Relaxed structures: WMoSe4

In WMoSe4, every Mo atom was replaced by Ti, V, Nb or Ta. Each began in the structure of WMoSe4, and the atoms and the lattice relaxed within its symmetry.

WMoSe4 (P-6m2), relaxed in rev-vdW-DF2 (VASP):
{"group": "P-6m2", "cell": {"a": 3.303, "c": 13.065}, "sites": [["Mo", "1a", 0, 0, 0], ["Se", "2g", 0, 0, 0.3709], ["Se", "2h", "1/3", "2/3", 0.1284], ["W", "1d", "1/3", "2/3", 0.5]]}

WVSe4 (P-6m2), spin-polarized, relaxed in rev-vdW-DF2 (VASP):
{"group": "P-6m2", "cell": {"a": 3.31, "c": 12.853}, "sites": [["Se", "2g", 0, 0, 0.369], ["Se", "2h", "1/3", "2/3", 0.1243], ["V", "1a", 0, 0, 0], ["W", "1d", "1/3", "2/3", 0.5]]}

WNbSe4 (P-6m2), relaxed in rev-vdW-DF2 (VASP):
{"group": "P-6m2", "cell": {"a": 3.374, "c": 12.932}, "sites": [["Nb", "1a", 0, 0, 0], ["Se", "2g", 0, 0, 0.3717], ["Se", "2h", "1/3", "2/3", 0.1323], ["W", "1d", "1/3", "2/3", 0.5]]}

WTaSe4 (P-6m2), relaxed in rev-vdW-DF2 (VASP):
{"group": "P-6m2", "cell": {"a": 3.376, "c": 12.974}, "sites": [["Se", "2g", 0, 0, 0.3721], ["Se", "2h", "1/3", "2/3", 0.1316], ["Ta", "1a", 0, 0, 0], ["W", "1d", "1/3", "2/3", 0.5]]}

WVSe4 (P-6m2), held on the lattice of WMoSe4, spin-polarized, relaxed in rev-vdW-DF2 (VASP):
{"group": "P-6m2", "cell": {"a": 3.303, "c": 13.066}, "sites": [["Se", "2g", 0, 0, 0.3708], ["Se", "2h", "1/3", "2/3", 0.1226], ["V", "1a", 0, 0, 0], ["W", "1d", "1/3", "2/3", 0.5]]}
